Computed properties of Pb4SnSe2Te3 (R3m)

The starting structure is that of Pb4SnTe5 (R-3m), with 2/5 of the Te replaced by Se in one ordered arrangement.

We optimised the atoms and lattice with plane-wave PBEsol in our DFT code, keeping the symmetry. We then ran the hybrid HSE06 (our DFT code) on the result.

Computing times, on virtual CPUs of a shared AMD EPYC server
Method | k-points | One run
PBEsol (our DFT code) | 6×6×6 | 65 s on 1 CPU
r2SCAN (our DFT code) | 6×6×6 | 2.1 min on 1 CPU
TASK (VASP) | 6×6×6 | not given
HSE06 (our DFT code) | 4×4×4 | 71 s on 4 CPUs
r2SCAN0 (our DFT code) | 4×4×4 | 2.2 min on 6 CPUs
One run is the wall time to compute the 10-atom cell from scratch, at fixed geometry with those k-points, plus any analysis of its bands, orbitals and charges, which differs between methods.

Spin-orbit coupling is left out of the properties listed below, though the crystal holds Pb and Te. For the thermal conductivity, force constants were fitted to randomly displaced supercells, with k-meshes of their own, for the phonons' Boltzmann equation with three-phonon, four-phonon and isotope scattering. The crystal is perfect, ordered and at its 0 K volume, and conduction and scattering by electrons are left out. With PBEsol, half of about 90 measured crystals came within a fifth and nine in ten within a factor of 1.7, not counting the softest and most anharmonic, for which no value is given. Heat that tunnels between modes is added, by Wigner's formula. Where vibrations are sensitive to thermal motion, as here, PBEsol has typically come out a sixth too low. A random alloy can conduct several times less than an ordered one, and tens of times less if its masses differ widely.

data_Pb4SnSe2Te3
_symmetry_space_group_name_H-M 'R3m'
_symmetry_Int_Tables_number 160
_cell_length_a 4.437
_cell_length_b 4.437
_cell_length_c 54.319
_cell_angle_alpha 90
_cell_angle_beta 90
_cell_angle_gamma 120
loop_
_atom_site_label
_atom_site_fract_x
_atom_site_fract_y
_atom_site_fract_z
Se1 0 0 0.5025
Se2 0 0 0.8985
Sn1 0 0 0.9982
Te1 0 0 0.6984
Te2 0 0 0.1026
Te3 0 0 0.2985
Pb1 0 0 0.5958
Pb2 0 0 0.2002
Pb3 0 0 0.8047
Pb4 0 0 0.4005

Band gap (eV): PBEsol gives 0.24, HSE06 gives 0.58
Formation energy (eV/atom): PBEsol gives −0.419
Volume per atom (Å³): PBEsol gives 30.87
Mean lattice thermal conductivity at 300 K (W/(m K)): PBEsol gives 1.19

r2SCAN0 typically makes a semiconductor's gap 0.7 eV too wide. The hybrid r2SCAN0 in our DFT code disagrees on the band gap, giving 1.26 eV. TASK in the program VASP disagrees on the band gap, giving 0.97 eV.

The polar vibrations of monochalcogenides of Ge, Sn or Pb are sensitive to the pseudopotential, the basis and, with a narrow gap or none, the k-mesh. Under one functional, two programs can differ on them by tens of cm⁻¹, and even on whether the cell is stable, so a difference between methods needn't come from the functional. At 0 K, PBEsol finds no imaginary vibration at the zone centre, though r2SCAN in our DFT code finds a vibration that is very soft or unstable.